Relaxed structures: Li3AgCl4

In Li3AgCl4, every Li atom was replaced by Na or Cu. Each began in the structure of Li3AgCl4, and the atoms and the lattice relaxed within its symmetry.

Li3AgCl4 (I-42m), relaxed in HSE06 (our DFT code):
{"group": "I-42m", "cell": {"a": 5.64, "c": 11.149}, "sites": [["Ag", "2b", 0, 0, 0.5], ["Cl", "8i", 0.2321, 0.2321, 0.8671], ["Li", "2a", 0, 0, 0], ["Li", "4d", 0, 0.5, 0.25]]}

Li3AgCl4 (I-42m), relaxed in OFR2 (VASP):
{"group": "I-42m", "cell": {"a": 5.547, "c": 10.897}, "sites": [["Ag", "2b", 0, 0, 0.5], ["Cl", "8i", 0.2323, 0.2323, 0.8671], ["Li", "2a", 0, 0, 0], ["Li", "4d", 0, 0.5, 0.25]]}

Li3AgCl4 (I-42m), relaxed in HISS (our DFT code):
{"group": "I-42m", "cell": {"a": 5.623, "c": 11.09}, "sites": [["Ag", "2b", 0, 0, 0.5], ["Cl", "8i", 0.2318, 0.2318, 0.867], ["Li", "2a", 0, 0, 0], ["Li", "4d", 0, 0.5, 0.25]]}

Li3AgCl4 (I-42m), relaxed in PBEsol+D3 (SIESTA):
{"group": "I-42m", "cell": {"a": 5.532, "c": 10.92}, "sites": [["Ag", "2b", 0, 0, 0.5], ["Cl", "8i", 0.233, 0.233, 0.8672], ["Li", "2a", 0, 0, 0], ["Li", "4d", 0, 0.5, 0.25]]}

Cu3AgCl4 (I-42m), relaxed in HSE06 (our DFT code):
{"group": "I-42m", "cell": {"a": 5.612, "c": 11.105}, "sites": [["Ag", "2b", 0, 0, 0.5], ["Cl", "8i", 0.2308, 0.2308, 0.866], ["Cu", "2a", 0, 0, 0], ["Cu", "4d", 0, 0.5, 0.25]]}

Cu3AgCl4 (I-42m), relaxed in PBEsol (our DFT code):
{"group": "I-42m", "cell": {"a": 5.453, "c": 10.777}, "sites": [["Ag", "2b", 0, 0, 0.5], ["Cl", "8i", 0.2298, 0.2298, 0.8654], ["Cu", "2a", 0, 0, 0], ["Cu", "4d", 0, 0.5, 0.25]]}

Cu3AgCl4 (I-42m), relaxed in r2SCAN (our DFT code):
{"group": "I-42m", "cell": {"a": 5.543, "c": 10.862}, "sites": [["Ag", "2b", 0, 0, 0.5], ["Cl", "8i", 0.2289, 0.2289, 0.8649], ["Cu", "2a", 0, 0, 0], ["Cu", "4d", 0, 0.5, 0.25]]}

Cu3AgCl4 (I-42m), relaxed in OFR2 (VASP):
{"group": "I-42m", "cell": {"a": 5.482, "c": 10.764}, "sites": [["Ag", "2b", 0, 0, 0.5], ["Cl", "8i", 0.2294, 0.2294, 0.8651], ["Cu", "2a", 0, 0, 0], ["Cu", "4d", 0, 0.5, 0.25]]}

Cu3AgCl4 (I-42m), relaxed in HISS (our DFT code):
{"group": "I-42m", "cell": {"a": 5.597, "c": 11.066}, "sites": [["Ag", "2b", 0, 0, 0.5], ["Cl", "8i", 0.2309, 0.2309, 0.866], ["Cu", "2a", 0, 0, 0], ["Cu", "4d", 0, 0.5, 0.25]]}

Cu3AgCl4 (I-42m), relaxed in PBEsol+D3 (SIESTA):
{"group": "I-42m", "cell": {"a": 5.525, "c": 10.177}, "sites": [["Ag", "2b", 0, 0, 0.5], ["Cl", "8i", 0.2302, 0.2302, 0.865], ["Cu", "2a", 0, 0, 0], ["Cu", "4d", 0, 0.5, 0.25]]}
